Crystal record: YPdLi4 (F-43m)

This crystal was modelled from YPdAu4 (F-43m) by replacing Au by Li.

How was it computed?
We optimised the atoms and lattice with plane-wave r2SCAN in our DFT code, keeping the symmetry. For comparison we relaxed it with the hybrid HSE06 (our DFT code).

Computing times, on virtual CPUs of a shared AMD EPYC server
Method | k-points | One run
r2SCAN (our DFT code) | 9×9×9 | 28 s on 1 CPU
r2SCAN+SOC (our DFT code) | 9×9×9 | 47 s on 1 CPU
r2SCAN-L (VASP) | 9×9×9 | not given
HSE06 (our DFT code) | 7×7×7 | 67 s on 2 CPUs
One run is the wall time to compute the 6-atom cell from scratch, at fixed geometry with those k-points, plus any analysis of its bands, orbitals and charges, which differs between methods.

A machine-learned potential finds that this structure, once disturbed, distorts and gains at least 104 meV per atom. The plasma energy is the unscreened one, from the bands' slopes on the Fermi surface, which was sampled on a fine grid of its own, and not on the k-mesh. It is not the plasmon's energy, which is shifted by transitions between bands. Among metals that have been measured, Drude fits to optical data mostly come within 10% of such values for simple and noble metals. They are up to about 40% lower for transition metals and their compounds, and lower still for strongly correlated ones. The product ρλ of resistivity and mean free path follows from the Fermi surface alone, which was sampled on a fine grid of its own, and not on the k-mesh. It assumes one mean free path λ for all electrons, and gives neither ρ nor λ by itself. The smaller it is, the less resistivity a thin film's or wire's surfaces add. As a guide to real films it is rough: among metals that have been measured, fits to resistivity against thickness match it for some, and are larger for most, at times tenfold. HSE06 tends to make a metal's bands too wide and its moments too large, so a GGA is often nearer to measurement.

Where are the atoms?
Cubic, F-43m (No. 216), with a = 7.469 Å
Y 4a (0, 0, 0)
Pd 4c (1/4, 1/4, 1/4)
Li 16e (0.122, 0.122, 0.622)

What is known of its stability?
At 0 K, PBEsol in our DFT code finds almost no stiffness against one strain.

What does the calculation predict?
Method | Formation energy (eV/atom) | Volume per atom (Å³) | Drude plasma energy (mean over directions), in eV | Resistivity times mean free path, ρλ (mean over directions), in 10⁻¹⁶ Ω m²
r2SCAN | −0.071 | 17.36 | 3.99 | 11.9
HSE06 | −0.121 | 17.39 | n/a | n/a

It has no band gap in r2SCAN. It has none in HSE06 either.